Crystal record: HfTeS2 (P21/m)

The starting structure is that of HfS3 (P2_1/m), with 1/3 of the S replaced by Te in one ordered arrangement.

GPAW relaxed the cell in PBE+D3(BJ), with GPAW's PBE PAW data sets, plane waves to 450 eV, Gaussian smearing of 0.1 eV, D3(BJ) dispersion.

Computing times, on virtual CPUs of a shared server
Method | k-points | One run
PBE+D3(BJ) (GPAW) | 7×10×4 | 95 s on 4 CPUs
One run is the wall time to compute the 8-atom cell from scratch, at fixed geometry with those k-points, plus any analysis of its bands, orbitals and charges, which differs between methods.

The density of states is a broadened average over interpolated bands, and can be 20% or more from the value at the Fermi level itself. The formation energy's elemental references include the S8 molecule. A review of the runs doubts the density of states from PBE+D3(BJ) (GPAW), as the k-mesh, or the interpolation on it, may be too coarse.

The crystal is monoclinic, P21/m (No. 11), with a = 5.053 Å, b = 3.707 Å, c = 9.598 Å, β = 102.3°. Its sites are S 2e (0.395, 3/4, 0.206), 2e (0.228, 1/4, 0.454); Te 2e (0.134, 1/4, 0.853); Hf 2e (0.690, 1/4, 0.352).

Formation energy (eV/atom): PBE+D3(BJ) gives −1.188
Volume per atom (Å³): PBE+D3(BJ) gives 21.96
Density of states at E_F (states/eV per atom): PBE+D3(BJ) gives 0.07

It has no band gap in PBE+D3(BJ), and the states at the Fermi level are mainly Te p and Hf d.